Tetragonal Au2HgGeS4 from first principles

Au2HgGeS4 was built from Au2ZnSnS4 (I-42m; itself made from Ag2ZnSnS4 by substitution) by replacing Sn by Ge, then replacing Zn by Hg.

VASP relaxed the cell in PBEsol, with PBE PAW potentials (S, Ge_d, Au, Hg), a 500 eV cutoff, Gaussian smearing of 0.1 eV. A copy was also relaxed with the machine-learned potential MACE-MPA-0.

Computing times, on virtual CPUs of a shared server
Method | k-points | One run
PBEsol (VASP) | 8×8×8 | 2.1 min on 2 CPUs
MACE-MPA-0 | n/a | under 1 s on 1 CPU
One run is the wall time to compute the 8-atom cell from scratch, at fixed geometry with those k-points, plus any analysis of its bands, orbitals and charges, which differs between methods.

A machine-learned potential finds that this structure, once disturbed, distorts and gains at least 56 meV per atom. The formation energy's elemental references include the S8 molecule.

Property | PBEsol | MACE-MPA-0
Formation energy (eV/atom) | −0.093 | −0.076
Volume per atom (Å³) | 22.27 | 23.38

It has no band gap in PBEsol.

At 0 K, MACE-MPA-0 finds a vibration that is very soft or unstable.

The crystal is tetragonal (I-42m). Its primitive cell in JSON:
{"lattice_angstrom": [[-5.6659, 0.0, 0.0], [0.0, 5.6659, 0.0], [2.8329, -2.8329, -5.5493]], "species": ["S", "S", "S", "S", "Hg", "Ge", "Au", "Au"], "fractional": [[0.8495, 0.8495, 0.246], [0.3965, 0.3965, 0.246], [0.6035, 0.1505, 0.754], [0.1505, 0.6035, 0.754], [0.0, 0.0, 0.0], [0.5, 0.5, 0.0], [0.75, 0.25, 0.5], [0.25, 0.75, 0.5]]}

Hg has 4 S at 2.58 Å; Ge has 4 S at 2.27 Å; Au has 4 S at 2.46 Å.